Relaxed structures: Hf3N4

The crystal structure of Hf3N4 was changed from I-43d to Fd-3m, C2/m or R-3m. The composition was held, and the atoms and the lattice relaxed within each structure's symmetry.

Hf3N4 (I-43d), relaxed in r2SCAN (VASP):
{"group": "I-43d", "cell": {"a": 6.684}, "sites": [["Hf", "12b", 0, 0.25, 0.875], ["N", "16c", 0.065, 0.435, 0.565]]}

Hf3N4 (I-43d), relaxed in LDA (Quantum ESPRESSO):
{"group": "I-43d", "cell": {"a": 6.609}, "sites": [["Hf", "12b", 0, 0.25, 0.875], ["N", "16c", 0.0705, 0.4295, 0.5705]]}

Hf3N4 (I-43d), relaxed in mBEEF (VASP):
{"group": "I-43d", "cell": {"a": 6.665}, "sites": [["Hf", "12b", 0, 0.25, 0.875], ["N", "16c", 0.0626, 0.4374, 0.5626]]}

Hf3N4 (Fd-3m), relaxed in r2SCAN (VASP):
{"group": "Fd-3m", "origin": 2, "cell": {"a": 9.016}, "sites": [["Hf", "8a", 0.125, 0.125, 0.125], ["Hf", "16d", 0, 0, 0.5], ["N", "32e", 0.0078, 0.0078, 0.7422]]}

Hf3N4 (Fd-3m), relaxed in mBEEF (VASP):
{"group": "Fd-3m", "origin": 2, "cell": {"a": 8.976}, "sites": [["Hf", "8a", 0.125, 0.125, 0.125], ["Hf", "16d", 0, 0, 0.5], ["N", "32e", 0.0077, 0.0077, 0.7423]]}

Hf3N4 (C2/m), relaxed in PBEsol (VASP):
{"group": "C2/m", "cell": {"a": 10.492, "b": 3.178, "c": 5.597, "beta": 105.41}, "sites": [["Hf", "2a", 0, 0, 0], ["Hf", "4i", 0.2277, 0, 0.7272], ["N", "4i", 0.1203, 0.5, 0.8902], ["N", "4i", 0.1539, 0, 0.3406]]}

Hf3N4 (C2/m), relaxed in mBEEF (VASP):
{"group": "C2/m", "cell": {"a": 10.507, "b": 3.177, "c": 5.594, "beta": 105.45}, "sites": [["Hf", "2a", 0, 0, 0], ["Hf", "4i", 0.228, 0, 0.7265], ["N", "4i", 0.1199, 0.5, 0.8911], ["N", "4i", 0.155, 0, 0.3403]]}

Hf3N4 (R-3m), relaxed in r2SCAN (VASP):
{"group": "R-3m", "cell": {"a": 3.386, "c": 25.138}, "sites": [["Hf", "3a", 0, 0, 0], ["Hf", "6c", 0, 0, 0.2219], ["N", "6c", 0, 0, 0.1322], ["N", "6c", 0, 0, 0.3781]]}

Hf3N4 (R-3m), relaxed in PBEsol (VASP):
{"group": "R-3m", "cell": {"a": 3.378, "c": 24.847}, "sites": [["Hf", "3a", 0, 0, 0], ["Hf", "6c", 0, 0, 0.2223], ["N", "6c", 0, 0, 0.1324], ["N", "6c", 0, 0, 0.3783]]}

Hf3N4 (R-3m), relaxed in LDA (Quantum ESPRESSO):
{"group": "R-3m", "cell": {"a": 3.369, "c": 24.698}, "sites": [["Hf", "3a", 0, 0, 0], ["Hf", "6c", 0, 0, 0.2223], ["N", "6c", 0, 0, 0.1324], ["N", "6c", 0, 0, 0.3784]]}

Hf3N4 (R-3m), relaxed in mBEEF (VASP):
{"group": "R-3m", "cell": {"a": 3.37, "c": 25.11}, "sites": [["Hf", "3a", 0, 0, 0], ["Hf", "6c", 0, 0, 0.2216], ["N", "6c", 0, 0, 0.1323], ["N", "6c", 0, 0, 0.378]]}
